Relaxed structures: BaPbZr2O6

Biaxial strain was applied to BaPbZr2O6 in the (001) plane. Positive strain is tensile. The atoms and the rest of the lattice relaxed, so that the only stress is the imposed one.

BaPbZr2O6 (Pmm2), relaxed in r2SCAN (VASP):
{"group": "Pmm2", "cell": {"a": 4.189, "b": 8.37, "c": 4.222}, "sites": [["Ba", "1b", 0, 0.5, 0.9498], ["O", "1c", 0.5, 0, 0.5183], ["O", "1d", 0.5, 0.5, 0.4714], ["O", "2g", 0, 0.2432, 0.4937], ["O", "2h", 0.5, 0.2603, 0.9708], ["Pb", "1a", 0, 0, 0.8534], ["Zr", "2h", 0.5, 0.2498, 0.4488]]}

BaPbZr2O6 (Pmm2), relaxed in LAK (VASP):
{"group": "Pmm2", "cell": {"a": 4.217, "b": 8.428, "c": 4.272}, "sites": [["Ba", "1b", 0, 0.5, 0.9474], ["O", "1c", 0.5, 0, 0.5195], ["O", "1d", 0.5, 0.5, 0.4731], ["O", "2g", 0, 0.2426, 0.4956], ["O", "2h", 0.5, 0.2594, 0.9745], ["Pb", "1a", 0, 0, 0.8494], ["Zr", "2h", 0.5, 0.2496, 0.445]]}

BaPbZr2O6 (Pmm2), relaxed in PW91 (SIESTA):
{"group": "Pmm2", "cell": {"a": 4.216, "b": 8.42, "c": 4.244}, "sites": [["Ba", "1b", 0, 0.5, 0.9507], ["O", "1c", 0.5, 0, 0.5112], ["O", "1d", 0.5, 0.5, 0.4701], ["O", "2g", 0, 0.2467, 0.489], ["O", "2h", 0.5, 0.2574, 0.9698], ["Pb", "1a", 0, 0, 0.8708], ["Zr", "2h", 0.5, 0.2495, 0.4496]]}

BaPbZr2O6 (Pmm2), +1% biaxial strain in the (001) plane, relaxed in r2SCAN (VASP):
{"group": "Pmm2", "cell": {"a": 4.231, "b": 8.454, "c": 4.191}, "sites": [["Ba", "1b", 0, 0.5, 0.9534], ["O", "1c", 0.5, 0, 0.5161], ["O", "1d", 0.5, 0.5, 0.4708], ["O", "2g", 0, 0.243, 0.4921], ["O", "2h", 0.5, 0.2619, 0.9709], ["Pb", "1a", 0, 0, 0.8476], ["Zr", "2h", 0.5, 0.2503, 0.4529]]}

BaPbZr2O6 (Pmm2), +1% biaxial strain in the (001) plane, relaxed in PBE (VASP):
{"group": "Pmm2", "cell": {"a": 4.253, "b": 8.501, "c": 4.221}, "sites": [["Ba", "1b", 0, 0.5, 0.9507], ["O", "1c", 0.5, 0, 0.5137], ["O", "1d", 0.5, 0.5, 0.4727], ["O", "2g", 0, 0.2447, 0.4925], ["O", "2h", 0.5, 0.262, 0.9727], ["Pb", "1a", 0, 0, 0.8474], ["Zr", "2h", 0.5, 0.2507, 0.4523]]}

BaPbZr2O6 (Pmm2), +1% biaxial strain in the (001) plane, relaxed in LAK (VASP):
{"group": "Pmm2", "cell": {"a": 4.259, "b": 8.512, "c": 4.236}, "sites": [["Ba", "1b", 0, 0.5, 0.9509], ["O", "1c", 0.5, 0, 0.5173], ["O", "1d", 0.5, 0.5, 0.4722], ["O", "2g", 0, 0.2425, 0.4939], ["O", "2h", 0.5, 0.2608, 0.9739], ["Pb", "1a", 0, 0, 0.8448], ["Zr", "2h", 0.5, 0.25, 0.4494]]}

BaPbZr2O6 (Pmm2), +1% biaxial strain in the (001) plane, relaxed in PW91 (SIESTA):
{"group": "Pmm2", "cell": {"a": 4.258, "b": 8.504, "c": 4.214}, "sites": [["Ba", "1b", 0, 0.5, 0.9542], ["O", "1c", 0.5, 0, 0.5088], ["O", "1d", 0.5, 0.5, 0.4693], ["O", "2g", 0, 0.2464, 0.4877], ["O", "2h", 0.5, 0.2587, 0.9698], ["Pb", "1a", 0, 0, 0.865], ["Zr", "2h", 0.5, 0.2499, 0.4536]]}

BaPbZr2O6 (Pmm2), +2% biaxial strain in the (001) plane, relaxed in r2SCAN (VASP):
{"group": "Pmm2", "cell": {"a": 4.273, "b": 8.538, "c": 4.165}, "sites": [["Ba", "1b", 0, 0.5, 0.9563], ["O", "1c", 0.5, 0, 0.5144], ["O", "1d", 0.5, 0.5, 0.4707], ["O", "2g", 0, 0.2429, 0.4911], ["O", "2h", 0.5, 0.2635, 0.9711], ["Pb", "1a", 0, 0, 0.8415], ["Zr", "2h", 0.5, 0.2507, 0.4562]]}

BaPbZr2O6 (Pmm2), +2% biaxial strain in the (001) plane, relaxed in PBE (VASP):
{"group": "Pmm2", "cell": {"a": 4.295, "b": 8.585, "c": 4.193}, "sites": [["Ba", "1b", 0, 0.5, 0.9541], ["O", "1c", 0.5, 0, 0.5121], ["O", "1d", 0.5, 0.5, 0.4723], ["O", "2g", 0, 0.2446, 0.4914], ["O", "2h", 0.5, 0.2636, 0.9727], ["Pb", "1a", 0, 0, 0.8411], ["Zr", "2h", 0.5, 0.2511, 0.4559]]}

BaPbZr2O6 (Pmm2), +2% biaxial strain in the (001) plane, relaxed in LAK (VASP):
{"group": "Pmm2", "cell": {"a": 4.301, "b": 8.597, "c": 4.206}, "sites": [["Ba", "1b", 0, 0.5, 0.9542], ["O", "1c", 0.5, 0, 0.5154], ["O", "1d", 0.5, 0.5, 0.4718], ["O", "2g", 0, 0.2425, 0.4927], ["O", "2h", 0.5, 0.2622, 0.9736], ["Pb", "1a", 0, 0, 0.8399], ["Zr", "2h", 0.5, 0.2504, 0.4529]]}

BaPbZr2O6 (Pmm2), +2% biaxial strain in the (001) plane, relaxed in PW91 (SIESTA):
{"group": "Pmm2", "cell": {"a": 4.3, "b": 8.588, "c": 4.188}, "sites": [["Ba", "1b", 0, 0.5, 0.9566], ["O", "1c", 0.5, 0, 0.5076], ["O", "1d", 0.5, 0.5, 0.4693], ["O", "2g", 0, 0.2461, 0.4873], ["O", "2h", 0.5, 0.2602, 0.9701], ["Pb", "1a", 0, 0, 0.8585], ["Zr", "2h", 0.5, 0.2503, 0.4565]]}

BaPbZr2O6 (Pmm2), +3% biaxial strain in the (001) plane, relaxed in r2SCAN (VASP):
{"group": "Pmm2", "cell": {"a": 4.314, "b": 8.621, "c": 4.143}, "sites": [["Ba", "1b", 0, 0.5, 0.9586], ["O", "1c", 0.5, 0, 0.5133], ["O", "1d", 0.5, 0.5, 0.4708], ["O", "2g", 0, 0.2428, 0.4906], ["O", "2h", 0.5, 0.2652, 0.9716], ["Pb", "1a", 0, 0, 0.8345], ["Zr", "2h", 0.5, 0.2511, 0.459]]}

BaPbZr2O6 (Pmm2), +3% biaxial strain in the (001) plane, relaxed in PBE (VASP):
{"group": "Pmm2", "cell": {"a": 4.337, "b": 8.669, "c": 4.169}, "sites": [["Ba", "1b", 0, 0.5, 0.9566], ["O", "1c", 0.5, 0, 0.511], ["O", "1d", 0.5, 0.5, 0.4724], ["O", "2g", 0, 0.2445, 0.4909], ["O", "2h", 0.5, 0.2653, 0.9731], ["Pb", "1a", 0, 0, 0.8338], ["Zr", "2h", 0.5, 0.2517, 0.4589]]}

BaPbZr2O6 (Pmm2), +3% biaxial strain in the (001) plane, relaxed in LAK (VASP):
{"group": "Pmm2", "cell": {"a": 4.344, "b": 8.681, "c": 4.18}, "sites": [["Ba", "1b", 0, 0.5, 0.9569], ["O", "1c", 0.5, 0, 0.5142], ["O", "1d", 0.5, 0.5, 0.4717], ["O", "2g", 0, 0.2424, 0.4921], ["O", "2h", 0.5, 0.2637, 0.9737], ["Pb", "1a", 0, 0, 0.8336], ["Zr", "2h", 0.5, 0.2508, 0.4558]]}

BaPbZr2O6 (Pmm2), +3% biaxial strain in the (001) plane, relaxed in PW91 (SIESTA):
{"group": "Pmm2", "cell": {"a": 4.342, "b": 8.673, "c": 4.168}, "sites": [["Ba", "1b", 0, 0.5, 0.9581], ["O", "1c", 0.5, 0, 0.508], ["O", "1d", 0.5, 0.5, 0.4697], ["O", "2g", 0, 0.2458, 0.4874], ["O", "2h", 0.5, 0.2626, 0.9706], ["Pb", "1a", 0, 0, 0.8507], ["Zr", "2h", 0.5, 0.2509, 0.4585]]}

BaPbZr2O6 (Pmm2), +3% biaxial strain in the (001) plane, other dimensions held, relaxed in r2SCAN (VASP):
{"group": "Pmm2", "cell": {"a": 4.314, "b": 8.621, "c": 4.221}, "sites": [["Ba", "1b", 0, 0.5, 0.954], ["O", "1c", 0.5, 0, 0.5147], ["O", "1d", 0.5, 0.5, 0.4736], ["O", "2g", 0, 0.2436, 0.4936], ["O", "2h", 0.5, 0.2644, 0.9754], ["Pb", "1a", 0, 0, 0.829], ["Zr", "2h", 0.5, 0.2516, 0.4551]]}

BaPbZr2O6 (Pmm2), +3% biaxial strain in the (001) plane, other dimensions held, relaxed in PBE (VASP):
{"group": "Pmm2", "cell": {"a": 4.337, "b": 8.669, "c": 4.254}, "sites": [["Ba", "1b", 0, 0.5, 0.9498], ["O", "1c", 0.5, 0, 0.513], ["O", "1d", 0.5, 0.5, 0.4764], ["O", "2g", 0, 0.2453, 0.4947], ["O", "2h", 0.5, 0.2647, 0.9784], ["Pb", "1a", 0, 0, 0.8272], ["Zr", "2h", 0.5, 0.2522, 0.4536]]}

BaPbZr2O6 (Pmm2), +3% biaxial strain in the (001) plane, other dimensions held, relaxed in LAK (VASP):
{"group": "Pmm2", "cell": {"a": 4.344, "b": 8.681, "c": 4.272}, "sites": [["Ba", "1b", 0, 0.5, 0.9496], ["O", "1c", 0.5, 0, 0.5164], ["O", "1d", 0.5, 0.5, 0.476], ["O", "2g", 0, 0.2431, 0.4961], ["O", "2h", 0.5, 0.2635, 0.98], ["Pb", "1a", 0, 0, 0.826], ["Zr", "2h", 0.5, 0.2513, 0.4497]]}

BaPbZr2O6 (Pmm2), +3% biaxial strain in the (001) plane, other dimensions held, relaxed in PW91 (SIESTA):
{"group": "Pmm2", "cell": {"a": 4.342, "b": 8.673, "c": 4.244}, "sites": [["Ba", "1b", 0, 0.5, 0.9534], ["O", "1c", 0.5, 0, 0.5102], ["O", "1d", 0.5, 0.5, 0.4723], ["O", "2g", 0, 0.2468, 0.491], ["O", "2h", 0.5, 0.262, 0.9745], ["Pb", "1a", 0, 0, 0.8436], ["Zr", "2h", 0.5, 0.2515, 0.4546]]}
